Relaxed structures: Zr3Al3C5

A uniaxial stress strained Zr3Al3C5 along [0001]. Positive strain is tensile. Indices refer to the conventional cell of the ordered crystal (P63/mmc). The atoms and the rest of the lattice relaxed, so that the only stress is the imposed one.

Zr3Al3C5 (P63/mmc), +1% uniaxial strain along [0001], relaxed in PBEsol:
{"group": "P6_3/mmc", "cell": {"a": 3.328, "c": 27.733}, "sites": [["Al", "2b", 0, 0, 0.25], ["Al", "4f", "1/3", "2/3", 0.1766], ["C", "2c", "1/3", "2/3", 0.25], ["C", "4e", 0, 0, 0.1512], ["C", "4f", "1/3", "2/3", 0.0497], ["Zr", "2a", 0, 0, 0], ["Zr", "4f", "1/3", "2/3", 0.595]]}

Zr3Al3C5 (P63/mmc), +2% uniaxial strain along [0001], relaxed in PBEsol:
{"group": "P6_3/mmc", "cell": {"a": 3.322, "c": 28.008}, "sites": [["Al", "2b", 0, 0, 0.25], ["Al", "4f", "1/3", "2/3", 0.1765], ["C", "2c", "1/3", "2/3", 0.25], ["C", "4e", 0, 0, 0.1509], ["C", "4f", "1/3", "2/3", 0.0496], ["Zr", "2a", 0, 0, 0], ["Zr", "4f", "1/3", "2/3", 0.5948]]}

Zr3Al3C5 (P63/mmc), +3% uniaxial strain along [0001], relaxed in PBEsol:
{"group": "P6_3/mmc", "cell": {"a": 3.317, "c": 28.283}, "sites": [["Al", "2b", 0, 0, 0.25], ["Al", "4f", "1/3", "2/3", 0.1763], ["C", "2c", "1/3", "2/3", 0.25], ["C", "4e", 0, 0, 0.1505], ["C", "4f", "1/3", "2/3", 0.0495], ["Zr", "2a", 0, 0, 0], ["Zr", "4f", "1/3", "2/3", 0.5946]]}

Zr3Al3C5 (P63/mmc), +3% uniaxial strain along [0001], other dimensions held, relaxed in PBEsol:
{"group": "P6_3/mmc", "cell": {"a": 3.334, "c": 28.283}, "sites": [["Al", "2b", 0, 0, 0.25], ["Al", "4f", "1/3", "2/3", 0.1762], ["C", "2c", "1/3", "2/3", 0.25], ["C", "4e", 0, 0, 0.1505], ["C", "4f", "1/3", "2/3", 0.0495], ["Zr", "2a", 0, 0, 0], ["Zr", "4f", "1/3", "2/3", 0.5945]]}
